Hf4Ti4C5 (C2/m)

This crystal was built from Hf8C5 (R-3m; itself made from Ti8C5 by substitution) by replacing 50% of the Hf by Ti in an ordered pattern.

How was it computed?
The geometry is from r2SCAN (VASP, 520 eV cutoff) under symmetry constraints. Values from PBEsol (Quantum ESPRESSO) and the machine-learned potential SevenNet-l3i5 follow a separate relaxation.

Computing times, on virtual CPUs of a shared Intel Xeon server
Method | k-points | One run
r2SCAN (VASP) | 6×6×6 | not given
r2SCAN (GPAW) | 6×6×6 | 9.6 min on 8 CPUs
PBEsol (Quantum ESPRESSO) | 6×6×6 | not given
revTPSS (VASP) | 6×6×6 | not given
SevenNet-l3i5 | n/a | under 1 s on 1 CPU
One run is the wall time to compute the 13-atom cell from scratch, at fixed geometry with those k-points, plus any analysis of its bands, orbitals and charges, which differs between methods.

The formation energy's elemental references include diamond-cubic C. The density of states is a broadened average over interpolated bands, and can be 20% or more from the value at the Fermi level itself.

What does the calculation predict?
Property | Method and value
Formation energy (eV/atom) | r2SCAN gives −0.884, PBEsol gives −0.797, SevenNet-l3i5 gives −0.771
Volume per atom (Å³) | r2SCAN gives 13.75, PBEsol gives 13.47, SevenNet-l3i5 gives 14.01
Bulk modulus (GPa) | SevenNet-l3i5 gives 166
Density of states within 0.4 eV of E_F (states/eV per atom) | r2SCAN gives 0.44, PBEsol gives 0.47

It has no band gap in r2SCAN, and the states at the Fermi level are mainly Ti d and Hf d.

What is known of its stability?
At 0 K, SevenNet-l3i5 finds no imaginary vibration at the zone centre. Its r2SCAN energy of mixing from Hf8C5 and Ti8C5 in the R-3m structure is +35 meV/atom.

Where are the atoms?
The crystal is monoclinic (C2/m). Its primitive cell in POSCAR format:
Hf4Ti4C5
1.0
3.1324 -1.8085 5.0872
-0.0743 3.6832 5.1567
-3.2269 -1.7772 5.1567
C Ti Hf
5 4 4
Direct
0 0 0.5
0.5 0 0
0 0.5 0
0.5 0.5 0.5
0 0 0
0.2463 0.7742 0.2527
0.2463 0.2527 0.7742
0.7537 0.2258 0.7473
0.7537 0.7473 0.2258
0.7524 0.2496 0.2496
0.2476 0.7504 0.7504
0.2507 0.2485 0.2485
0.7493 0.7515 0.7515